Crystal record: Y3CBi (P4/mbm)

The starting structure is a calculated one from the Alexandria database (agm003052551).

We optimised the atoms and lattice with plane-wave r2SCAN in VASP, keeping the symmetry. We then ran the hybrid HSE06 (VASP) and LDA (VASP) on the result. For comparison we relaxed it with PBEsol (GPAW).

Computing times, on virtual CPUs of a shared Intel Xeon server
Method | k-points | One run
r2SCAN (VASP) | 5×5×7 | not given
r2SCAN (GPAW) | 5×5×7 | 3.6 min on 8 CPUs
PBEsol (GPAW) | 5×5×7 | 3.2 min on 2 CPUs
LDA (VASP) | 5×5×7 | not given
v2-sregTM (VASP) | 5×5×7 | not given
HSE06 (VASP) | 6×6×8 | not given
One run is the wall time to compute the 10-atom cell from scratch, at fixed geometry with those k-points, plus any analysis of its bands, orbitals and charges, which differs between methods. HSE06 (VASP) takes its exact exchange from every second k-point along each axis.

The formation energy's elemental references include diamond-cubic C. HSE06 tends to make a metal's bands too wide and its moments too large, so a GGA is often nearer to measurement. The density of states is a broadened average over interpolated bands, and can be 20% or more from the value at the Fermi level itself.

Method | Formation energy (eV/atom) | Volume per atom (Å³) | Density of states at E_F (states/eV per atom)
r2SCAN | −0.736 | 23.74 | 0.61
HSE06 | n/a | n/a | 0.52
PBEsol | −0.655 | 22.88 | 0.62
LDA | n/a | n/a | 0.67

It has no band gap in r2SCAN, and the states at the Fermi level are mainly Y d. It has none in HSE06 either.

The machine-learned potential PET-OMAD-S relaxes the crystal into a higher symmetry, or very nearly so.

{"space_group": "P4/mbm (No. 127)", "abc_angstrom": [6.936, 6.936, 4.935], "angles": [90, 90, 90], "sites": [["C", "2b", 0, 0, 0.5], ["Y", "2a", 0, 0, 0], ["Y", "4h", 0.2741, 0.2259, 0.5], ["Bi", "2d", 0, 0.5, 0]]}